Relaxed structures: TiRu

In TiRu, one Ti atom in 16 was replaced by Nb or Mo. All runs used one cell of 32 atoms, in which the atoms and the lattice relaxed.

TiRu (Pm-3m), relaxed in r2SCAN+D3(BJ):
{"group": "Pm-3m", "cell": {"a": 3.052}, "sites": [["Ru", "1b", 0.5, 0.5, 0.5], ["Ti", "1a", 0, 0, 0]]}

Nb substituting for Ti in TiRu (Pm-3m), 1 in 16, relaxed in r2SCAN:
{"group": "Fm-3m", "cell": {"a": 12.29}, "sites": [["Nb", "4a", 0, 0, 0], ["Ru", "32f", 0.1251, 0.1251, 0.3749], ["Ru", "32f", 0.1255, 0.1255, 0.1255], ["Ti", "4b", 0, 0, 0.5], ["Ti", "8c", 0.25, 0.25, 0.25], ["Ti", "24d", 0, 0.25, 0.25], ["Ti", "24e", 0, 0, 0.2519]]}

Nb substituting for Ti in TiRu (Pm-3m), 1 in 16, relaxed in PBEsol:
{"group": "Fm-3m", "cell": {"a": 12.211}, "sites": [["Nb", "4a", 0, 0, 0], ["Ru", "32f", 0.1251, 0.1251, 0.3749], ["Ru", "32f", 0.1256, 0.1256, 0.1256], ["Ti", "4b", 0, 0, 0.5], ["Ti", "8c", 0.25, 0.25, 0.25], ["Ti", "24d", 0, 0.25, 0.25], ["Ti", "24e", 0, 0, 0.2518]]}

Nb substituting for Ti in TiRu (Pm-3m), 1 in 16, relaxed in r2SCAN+D3(BJ):
{"group": "Fm-3m", "cell": {"a": 12.231}, "sites": [["Nb", "4a", 0, 0, 0], ["Ru", "32f", 0.1251, 0.1251, 0.3749], ["Ru", "32f", 0.1256, 0.1256, 0.1256], ["Ti", "4b", 0, 0, 0.5], ["Ti", "8c", 0.25, 0.25, 0.25], ["Ti", "24d", 0, 0.25, 0.25], ["Ti", "24e", 0, 0, 0.2519]]}

Nb substituting for Ti in TiRu (Pm-3m), 1 in 16, relaxed in HSE06:
{"group": "Fm-3m", "cell": {"a": 12.243}, "sites": [["Nb", "4a", 0, 0, 0], ["Ru", "32f", 0.1251, 0.1251, 0.3749], ["Ru", "32f", 0.1254, 0.1254, 0.1254], ["Ti", "4b", 0, 0, 0.5], ["Ti", "8c", 0.25, 0.25, 0.25], ["Ti", "24d", 0, 0.25, 0.25], ["Ti", "24e", 0, 0, 0.252]]}

Mo substituting for Ti in TiRu (Pm-3m), 1 in 16, relaxed in r2SCAN:
{"group": "Fm-3m", "cell": {"a": 12.268}, "sites": [["Mo", "4a", 0, 0, 0], ["Ru", "32f", 0.125, 0.125, 0.125], ["Ru", "32f", 0.1252, 0.1252, 0.3748], ["Ti", "4b", 0, 0, 0.5], ["Ti", "8c", 0.25, 0.25, 0.25], ["Ti", "24d", 0, 0.25, 0.25], ["Ti", "24e", 0, 0, 0.2505]]}

Mo substituting for Ti in TiRu (Pm-3m), 1 in 16, relaxed in PBEsol:
{"group": "Fm-3m", "cell": {"a": 12.191}, "sites": [["Mo", "4a", 0, 0, 0], ["Ru", "32f", 0.1251, 0.1251, 0.1251], ["Ru", "32f", 0.1252, 0.1252, 0.3748], ["Ti", "4b", 0, 0, 0.5], ["Ti", "8c", 0.25, 0.25, 0.25], ["Ti", "24d", 0, 0.25, 0.25], ["Ti", "24e", 0, 0, 0.2504]]}

Mo substituting for Ti in TiRu (Pm-3m), 1 in 16, relaxed in r2SCAN+D3(BJ):
{"group": "Fm-3m", "cell": {"a": 12.209}, "sites": [["Mo", "4a", 0, 0, 0], ["Ru", "32f", 0.1251, 0.1251, 0.1251], ["Ru", "32f", 0.1252, 0.1252, 0.3748], ["Ti", "4b", 0, 0, 0.5], ["Ti", "8c", 0.25, 0.25, 0.25], ["Ti", "24d", 0, 0.25, 0.25], ["Ti", "24e", 0, 0, 0.2504]]}

Mo substituting for Ti in TiRu (Pm-3m), 1 in 16, relaxed in HSE06:
{"group": "Fm-3m", "cell": {"a": 12.218}, "sites": [["Mo", "4a", 0, 0, 0], ["Ru", "32f", 0.1249, 0.1249, 0.1249], ["Ru", "32f", 0.1252, 0.1252, 0.3748], ["Ti", "4b", 0, 0, 0.5], ["Ti", "8c", 0.25, 0.25, 0.25], ["Ti", "24d", 0, 0.25, 0.25], ["Ti", "24e", 0, 0, 0.2506]]}
